Relaxed structures: Ag2CuNTe4

In Ag2CuNTe4, a fraction x of the Cu atoms was replaced by Au. Every composition used one cell of 16 atoms with 2 of these sites, and the atoms and the lattice relaxed.

Ag2CuNTe4 (P-421m), relaxed in LDA (VASP):
{"group": "P-42_1m", "cell": {"a": 6.093, "c": 10.355}, "sites": [["Ag", "2a", 0, 0, 0], ["Ag", "2c", 0, 0.5, 0.738], ["Cu", "2b", 0, 0, 0.5], ["N", "2c", 0, 0.5, 0.264], ["Te", "4e", 0.2123, 0.2877, 0.1452], ["Te", "4e", 0.2163, 0.7163, 0.3833]]}

Ag2CuNTe4 (P-421m), relaxed in vdW-DF3-opt1 (Quantum ESPRESSO):
{"group": "P-42_1m", "cell": {"a": 6.221, "c": 10.505}, "sites": [["Ag", "2a", 0, 0, 0], ["Ag", "2c", 0, 0.5, 0.739], ["Cu", "2b", 0, 0, 0.5], ["N", "2c", 0, 0.5, 0.2651], ["Te", "4e", 0.2117, 0.2883, 0.1455], ["Te", "4e", 0.2166, 0.7166, 0.3841]]}

Ag2CuNTe4 (P-421m), relaxed in HSE06 (our DFT code):
{"group": "P-42_1m", "cell": {"a": 6.279, "c": 10.377}, "sites": [["Ag", "2a", 0, 0, 0], ["Ag", "2c", 0, 0.5, 0.732], ["Cu", "2b", 0, 0, 0.5], ["N", "2c", 0, 0.5, 0.265], ["Te", "4e", 0.2039, 0.2961, 0.1472], ["Te", "4e", 0.2049, 0.7049, 0.3854]]}

Ag4CuAuN2Te8 (P-4), relaxed in PBEsol (our DFT code):
{"group": "P-4", "cell": {"a": 6.254, "c": 10.329}, "sites": [["Ag", "1a", 0, 0, 0], ["Ag", "1c", 0.5, 0.5, 0], ["Ag", "2g", 0, 0.5, 0.7456], ["Au", "1b", 0, 0, 0.5], ["Cu", "1d", 0.5, 0.5, 0.5], ["N", "2g", 0, 0.5, 0.2596], ["Te", "4h", 0.211, 0.2878, 0.1429], ["Te", "4h", 0.2266, 0.7058, 0.3744]]}

Ag4CuAuN2Te8 (P-4), relaxed in LDA (VASP):
{"group": "P-4", "cell": {"a": 6.197, "c": 10.235}, "sites": [["Ag", "1a", 0, 0, 0], ["Ag", "1c", 0.5, 0.5, 0], ["Ag", "2g", 0, 0.5, 0.7459], ["Au", "1b", 0, 0, 0.5], ["Cu", "1d", 0.5, 0.5, 0.5], ["N", "2g", 0, 0.5, 0.259], ["Te", "4h", 0.2119, 0.2867, 0.1424], ["Te", "4h", 0.2276, 0.7064, 0.3736]]}

Ag4CuAuN2Te8 (P-4), relaxed in vdW-DF3-opt1 (Quantum ESPRESSO):
{"group": "P-4", "cell": {"a": 6.335, "c": 10.357}, "sites": [["Ag", "1a", 0, 0, 0], ["Ag", "1c", 0.5, 0.5, 0], ["Ag", "2g", 0, 0.5, 0.746], ["Au", "1b", 0, 0, 0.5], ["Cu", "1d", 0.5, 0.5, 0.5], ["N", "2g", 0, 0.5, 0.2599], ["Te", "4h", 0.2115, 0.287, 0.1425], ["Te", "4h", 0.2276, 0.7057, 0.3747]]}

Ag4CuAuN2Te8 (P-4), relaxed in r2SCAN+SOC (our DFT code):
{"group": "P-4", "cell": {"a": 6.293, "c": 10.611}, "sites": [["Ag", "1a", 0, 0, 0], ["Ag", "1c", 0.5, 0.5, 0], ["Ag", "2g", 0, 0.5, 0.7453], ["Au", "1b", 0, 0, 0.5], ["Cu", "1d", 0.5, 0.5, 0.5], ["N", "2g", 0, 0.5, 0.2606], ["Te", "4h", 0.2077, 0.2908, 0.1434], ["Te", "4h", 0.223, 0.704, 0.3765]]}

Ag4CuAuN2Te8 (P-4), relaxed in HSE06 (our DFT code):
{"group": "P-4", "cell": {"a": 6.34, "c": 10.425}, "sites": [["Ag", "1a", 0, 0, 0], ["Ag", "1c", 0.5, 0.5, 0], ["Ag", "2g", 0, 0.5, 0.7412], ["Au", "1b", 0, 0, 0.5], ["Cu", "1d", 0.5, 0.5, 0.5], ["N", "2g", 0, 0.5, 0.2596], ["Te", "4h", 0.2025, 0.2955, 0.1435], ["Te", "4h", 0.214, 0.6969, 0.3766]]}

Ag2AuNTe4 (P-421m), unstable to distortion according to a learned potential, relaxed in PBEsol (our DFT code):
{"group": "P-42_1m", "cell": {"a": 6.318, "c": 10.371}, "sites": [["Ag", "2a", 0, 0, 0], ["Ag", "2c", 0, 0.5, 0.7547], ["Au", "2b", 0, 0, 0.5], ["N", "2c", 0, 0.5, 0.2533], ["Te", "4e", 0.212, 0.288, 0.1393], ["Te", "4e", 0.2167, 0.7167, 0.3637]]}

Ag2AuNTe4 (P-421m), unstable to distortion according to a learned potential, relaxed in LDA (VASP):
{"group": "P-42_1m", "cell": {"a": 6.267, "c": 10.251}, "sites": [["Ag", "2a", 0, 0, 0], ["Ag", "2c", 0, 0.5, 0.7555], ["Au", "2b", 0, 0, 0.5], ["N", "2c", 0, 0.5, 0.2526], ["Te", "4e", 0.2129, 0.2871, 0.1389], ["Te", "4e", 0.2178, 0.7178, 0.3625]]}

Ag2AuNTe4 (P-421m), unstable to distortion according to a learned potential, relaxed in vdW-DF3-opt1 (Quantum ESPRESSO):
{"group": "P-42_1m", "cell": {"a": 6.399, "c": 10.419}, "sites": [["Ag", "2a", 0, 0, 0], ["Ag", "2c", 0, 0.5, 0.7545], ["Au", "2b", 0, 0, 0.5], ["N", "2c", 0, 0.5, 0.2529], ["Te", "4e", 0.2129, 0.2871, 0.1388], ["Te", "4e", 0.2168, 0.7168, 0.3638]]}

Ag2AuNTe4 (P-421m), unstable to distortion according to a learned potential, relaxed in r2SCAN+SOC (our DFT code):
{"group": "P-42_1m", "cell": {"a": 6.342, "c": 10.706}, "sites": [["Ag", "2a", 0, 0, 0], ["Ag", "2c", 0, 0.5, 0.753], ["Au", "2b", 0, 0, 0.5], ["N", "2c", 0, 0.5, 0.2549], ["Te", "4e", 0.209, 0.291, 0.1401], ["Te", "4e", 0.2138, 0.7138, 0.3671]]}

Ag2AuNTe4 (P-421m), unstable to distortion according to a learned potential, relaxed in HSE06 (our DFT code):
{"group": "P-42_1m", "cell": {"a": 6.385, "c": 10.533}, "sites": [["Ag", "2a", 0, 0, 0], ["Ag", "2c", 0, 0.5, 0.7529], ["Au", "2b", 0, 0, 0.5], ["N", "2c", 0, 0.5, 0.2542], ["Te", "4e", 0.2028, 0.2972, 0.1397], ["Te", "4e", 0.2069, 0.7069, 0.3665]]}
